Computed properties of Sc2Ta2GaAs (F222)

The starting structure is that of Zr2Si (I4/mcm), with Zr replaced by equal parts of Sc and Ta and Si replaced by equal parts of Ga and As in one ordered arrangement.

We optimised the atoms and lattice with plane-wave PBE, keeping the symmetry. For comparison we relaxed it with the machine-learned potential PET-OMAD-S and r2SCAN.

Computing times, on virtual CPUs of a shared Intel Xeon (Granite Rapids) server
Method | k-points | One run
PBE | 9×9×9 | 65 s on 2 CPUs
r2SCAN | 9×9×9 | 87 s on 2 CPUs
PET-OMAD-S | n/a | under 1 s on 1 CPU
One run is the wall time to compute the 6-atom cell from scratch, at fixed geometry with those k-points, plus any analysis of its bands, orbitals and charges, which differs between methods.

The density of states is a broadened average over interpolated bands, and can be 20% or more from the value at the Fermi level itself. The orbitals' densities at the program's own Fermi level add up to more than the PBE density of states. Two such values in three are over 10% too low, and some by half.

Formation energy (eV/atom): PBE gives −0.512, PET-OMAD-S gives −0.566, r2SCAN gives −0.602
Volume per atom (Å³): PBE gives 18.27, PET-OMAD-S gives 17.62, r2SCAN gives 18.02
Bulk modulus (GPa): PBE gives 130, PET-OMAD-S gives 128
Density of states at E_F (states/eV per atom): PBE gives 0.38, r2SCAN gives 0.30
Shear modulus (GPa): PBE gives 86, PET-OMAD-S gives 81
Highest phonon at Γ (cm⁻¹): PBE gives 289, PET-OMAD-S gives 295

It has no band gap in PBE, and the states at the Fermi level are mainly Ta d and Sc d.

At 0 K, PBE finds no imaginary vibration at the zone centre.

The crystal is orthorhombic (F222). Its primitive cell in fractional coordinates:
a, b, c = 6.446, 5.353, 5.18 Å; α, β, γ = 75.44°, 53.5°, 51.07°
Sc 0.4101 0.0899 0.4101
Sc 0.0899 0.4101 0.0899
Ga 0.5 0.5 0.5
As 0 0 0
Ta 0.6007 0.6007 0.8993
Ta 0.8993 0.8993 0.6007